Relaxed structures: InGaS3

Films of InGaS3 with (10-10) faces were cut to different thicknesses. Each has the bulk's composition, and bare surfaces. The in-plane lattice was held at the bulk's, and all atoms relaxed.

The (10-10) surface of InGaS3 (R32), 3.7 Å film, relaxed in PBE (VASP):
20
Lattice="6.4499 0 0 0 17.2957 0 0 0 15.4121" pbc="T T F"
S 1.607 8.651 6.294
S 2.035 2.802 6.437
S 1.188 14.487 6.426
S 4.854 0.019 6.456
S 4.99 5.417 6.548
S 4.679 11.876 6.549
Ga 3.23 1.062 7.71
In 6.447 3.653 7.707
Ga 3.223 4.428 7.708
In 6.447 7.414 7.705
In 3.222 9.881 7.707
Ga 6.448 12.868 7.704
In 3.222 13.643 7.706
Ga 0.005 16.234 7.702
S 1.454 5.419 8.863
S 1.765 11.879 8.864
S 4.413 2.809 8.986
S 5.26 14.493 8.975
S 1.629 17.277 8.956
S 4.832 8.644 9.118
